Trigonal Ta2CrCo3 from first principles

Ta2CrCo3 was built from Ta2CrMn3 (R-3m) by replacing Mn by Co.

PBEsol: plane-wave DFT (our DFT code), gave the structure
HSE06: hybrid DFT (our DFT code), relaxed for itself
SevenNet-0: machine-learned potential, relaxed for itself
r2SCAN: meta-GGA DFT (our DFT code), relaxed for itself

Computing times, on virtual CPUs of a shared AMD EPYC server
Method | k-points | One run
PBEsol (our DFT code) | 9×9×9 | 34 s on 1 CPU
r2SCAN (our DFT code) | 9×9×9 | 26 s on 1 CPU
HSE06 (our DFT code) | 7×7×7 | 36 s on 4 CPUs
RPA@PBEsol (VASP) | n/a | not given
SevenNet-0 | n/a | under 1 s on 1 CPU
PBEsol+DMFT (w2dynamics) | 8×8×8 | not given
One run is the wall time to compute the 6-atom cell from scratch, at fixed geometry with those k-points, plus any analysis of its bands, orbitals and charges, which differs between methods. The RPA's time for a cell covers about twenty starts of its program, on the primitive cell and several k-meshes, which count as one run. DMFT's k-points and times are for primitive cells, which can have fewer atoms, and one run covers its bands and all the iterations of its loop.

The properties listed below are for a state with no moment on Co or Cr. HSE06 tends to make a metal's bands too wide and its moments too large, so a GGA is often nearer to measurement. The density of states is a broadened average over interpolated bands, and can be 20% or more from the value at the Fermi level itself.

Property | PBEsol | HSE06 | SevenNet-0 | r2SCAN
Formation energy (eV/atom) | −0.236 | 0.373 | −0.230 | −0.044
Volume per atom (Å³) | 12.49 | 12.54 | 12.93 | 12.63
Bulk modulus (GPa) | 273 | 273 | 209 | 270
Density of states within 0.4 eV of E_F (states/eV per atom) | 1.26 | 0.55 | n/a | 1.16
Shear modulus (GPa) | 137 | 135 | 53 | 138
Debye temperature from elasticity (K) | 462 | 461 | 294 | 465

It has no band gap in PBEsol, and the states at the Fermi level are mainly Co d and Cr d. It has none in HSE06 either. Dynamical mean-field theory (PBEsol+DMFT in w2dynamics; U = 7.3 eV and J = 0.88 eV on Co d; U = 4.5 eV and J = 0.7 eV on Cr d) describes the paramagnet at 600 K. Such results depend on U and J. The paramagnet is a Fermi liquid. It has a mass enhancement of 1.3 and no large unscreened d moment.

At 0 K, PBEsol finds no imaginary vibration at the zone centre. The RPA's numerical error is about 5 meV per atom in a crystal with a clear gap and 15 in one without (40 in a magnetic metal), or at times three times that, so it doesn't resolve smaller differences. Its formation energies count from magnetic elements whose own energies can be 0.1 to 0.2 eV per atom off. In RPA@PBEsol (VASP), at the PBEsol geometry and so with some strain energy, this crystal's formation energy from the elements is −0.159 eV/atom.

The crystal is trigonal (R-3m). Its primitive cell in extended XYZ format, in Å:
6
Lattice="2.3886 1.3791 3.7901 -2.3886 1.3791 3.7901 0 -2.7581 3.7901" pbc="T T T"
Cr 0 0 0
Co 0 -1.379 1.895
Co 1.194 0.69 1.895
Co -1.194 0.69 1.895
Ta 0 0 4.253
Ta 0 0 7.118